Crystal record: ZrHgSe2 (R-3m)

The starting structure is a calculated one from the Alexandria database (agm003144629).

The geometry is from r2SCAN (VASP, 450 eV cutoff) under symmetry constraints. Single-point runs followed with the hybrid HSE06 (VASP). Values from PBEsol (VASP) and the machine-learned potential PET-OMAD-S follow a separate relaxation.

Computing times, on virtual CPUs of a shared Intel Xeon server
Method | k-points | One run
r2SCAN (VASP) | 11×11×11 | 5.2 min on 1 CPU
PBEsol (VASP) | 11×11×11 | 1.8 min on 1 CPU
LAK (VASP) | 11×11×11 | 8.3 min on 1 CPU
revM06 (VASP) | 6×6×6 | 11 min on 16 CPUs
HSE06 (VASP) | 6×6×6 | 11 min on 16 CPUs
PET-OMAD-S | n/a | under 1 s on 1 CPU
One run is the wall time to compute the 4-atom cell from scratch, at fixed geometry with those k-points, plus any analysis of its bands, orbitals and charges, which differs between methods.

Spin-orbit coupling is left out of the properties listed below, though the crystal holds Hg.

The crystal is trigonal, R-3m (No. 166, hexagonal axes), with a = 3.782 Å, c = 27.564 Å. Its sites are Se 6c (0, 0, 0.2240); Zr 3b (0, 0, 1/2); Hg 3a (0, 0, 0). Zr has 6 Se at 2.70 Å.

Property | Method and value
Band gap (eV) | r2SCAN gives 0.64, HSE06 gives 0.84, PBEsol gives 0.00
Formation energy (eV/atom) | r2SCAN gives −1.161, PBEsol gives −0.968, PET-OMAD-S gives −0.971
Volume per atom (Å³) | r2SCAN gives 28.45, PBEsol gives 25.35, PET-OMAD-S gives 25.46
Bulk modulus (GPa) | PBEsol gives 23, PET-OMAD-S gives 24
Harmonic-mean electron mass (m_e) | r2SCAN gives 0.353
Harmonic-mean hole mass (m_e) | r2SCAN gives 0.31
Shear modulus (GPa) | PBEsol gives 16, PET-OMAD-S gives 15
Debye temperature from elasticity (K) | PBEsol gives 166, PET-OMAD-S gives 160

In r2SCAN the valence edge is mainly Hg s; the conduction edge is mainly Zr d. revM06 typically makes a semiconductor's gap 1.3 eV too wide. The hybrid revM06 in the program VASP disagrees on the band gap, giving 2.09 eV. MS-B86bl in the program VASP has no result, as it relaxes the parent to another structure.

At 0 K, r2SCAN finds no imaginary vibration at the zone centre.